Relaxed structures: BiSbO4

Shear strain was applied to BiSbO4 between [010] and [001]. The strain is the decrease of the right angle between them, in hundredths of a radian. Only the atoms relaxed in the strained cells.

BiSbO4 (C2/c), relaxed in PBEsol+D3(BJ) (SIESTA):
{"group": "C2/c", "cell": {"a": 11.939, "b": 4.958, "c": 5.441, "beta": 107.56}, "sites": [["Bi", "4e", 0, 0.2405, 0.75], ["O", "8f", 0.0941, 0.4042, 0.4658], ["O", "8f", 0.1798, 0.063, 0.1526], ["Sb", "4d", 0.25, 0.25, 0.5]]}

BiSbO4 (C2/c), +1.2% shear strain between [010] and [001], relaxed in PBEsol (Quantum ESPRESSO):
{"group": "P-1", "cell": {"a": 4.949, "b": 5.497, "c": 6.478, "alpha": 104.49, "beta": 112.27, "gamma": 90.69}, "sites": [["Bi", "2i", 0.2531, 0.7475, 0.998], ["O", "2i", 0.1371, 0.6728, 0.3682], ["O", "2i", 0.2299, 0.1725, 0.3661], ["O", "2i", 0.3126, 0.0359, 0.8086], ["O", "2i", 0.4974, 0.5356, 0.8089], ["Sb", "1b", 0, 0, 0.5], ["Sb", "1h", 0.5, 0.5, 0.5]]}

BiSbO4 (C2/c), +1.2% shear strain between [010] and [001], relaxed in PBEsol+D3(BJ) (SIESTA):
{"group": "P-1", "cell": {"a": 4.958, "b": 5.441, "c": 6.455, "alpha": 105.94, "beta": 112.38, "gamma": 90.69}, "sites": [["Bi", "2i", 0.2395, 0.7479, 0.9981], ["O", "2i", 0.1172, 0.6528, 0.3607], ["O", "2i", 0.2421, 0.1523, 0.3582], ["O", "2i", 0.3106, 0.0342, 0.8115], ["O", "2i", 0.4978, 0.466, 0.188], ["Sb", "1b", 0, 0, 0.5], ["Sb", "1h", 0.5, 0.5, 0.5]]}

BiSbO4 (C2/c), +2.4% shear strain between [010] and [001], relaxed in PBEsol (Quantum ESPRESSO):
{"group": "P-1", "cell": {"a": 4.949, "b": 5.497, "c": 6.47, "alpha": 104.24, "beta": 112.11, "gamma": 91.38}, "sites": [["Bi", "2i", 0.2522, 0.745, 0.9961], ["O", "2i", 0.1374, 0.6728, 0.3691], ["O", "2i", 0.2294, 0.1722, 0.3651], ["O", "2i", 0.3131, 0.036, 0.8084], ["O", "2i", 0.498, 0.5353, 0.809], ["Sb", "1b", 0, 0, 0.5], ["Sb", "1h", 0.5, 0.5, 0.5]]}

BiSbO4 (C2/c), +2.4% shear strain between [010] and [001], relaxed in PBEsol+D3(BJ) (SIESTA):
{"group": "P-1", "cell": {"a": 4.958, "b": 5.442, "c": 6.448, "alpha": 105.69, "beta": 112.22, "gamma": 91.38}, "sites": [["Bi", "2i", 0.2386, 0.7458, 0.9962], ["O", "2i", 0.1177, 0.6531, 0.3617], ["O", "2i", 0.2414, 0.152, 0.357], ["O", "2i", 0.3111, 0.0342, 0.8112], ["O", "2i", 0.4973, 0.4663, 0.1879], ["Sb", "1b", 0, 0, 0.5], ["Sb", "1h", 0.5, 0.5, 0.5]]}

BiSbO4 (C2/c), +3.6% shear strain between [010] and [001], relaxed in PBEsol (Quantum ESPRESSO):
{"group": "P-1", "cell": {"a": 4.949, "b": 5.498, "c": 6.463, "alpha": 103.99, "beta": 111.95, "gamma": 92.06}, "sites": [["Bi", "2i", 0.2512, 0.7426, 0.9941], ["O", "2i", 0.1376, 0.6728, 0.37], ["O", "2i", 0.229, 0.1719, 0.3639], ["O", "2i", 0.3137, 0.036, 0.8081], ["O", "2i", 0.4985, 0.535, 0.8091], ["Sb", "1b", 0, 0, 0.5], ["Sb", "1h", 0.5, 0.5, 0.5]]}

BiSbO4 (C2/c), +3.6% shear strain between [010] and [001], relaxed in PBEsol+D3(BJ) (SIESTA):
{"group": "P-1", "cell": {"a": 4.958, "b": 5.442, "c": 6.44, "alpha": 105.44, "beta": 112.05, "gamma": 92.06}, "sites": [["Bi", "2i", 0.2376, 0.7436, 0.9941], ["O", "2i", 0.118, 0.6532, 0.3628], ["O", "2i", 0.2408, 0.1517, 0.3558], ["O", "2i", 0.3117, 0.0341, 0.8108], ["O", "2i", 0.4967, 0.4665, 0.1877], ["Sb", "1b", 0, 0, 0.5], ["Sb", "1h", 0.5, 0.5, 0.5]]}
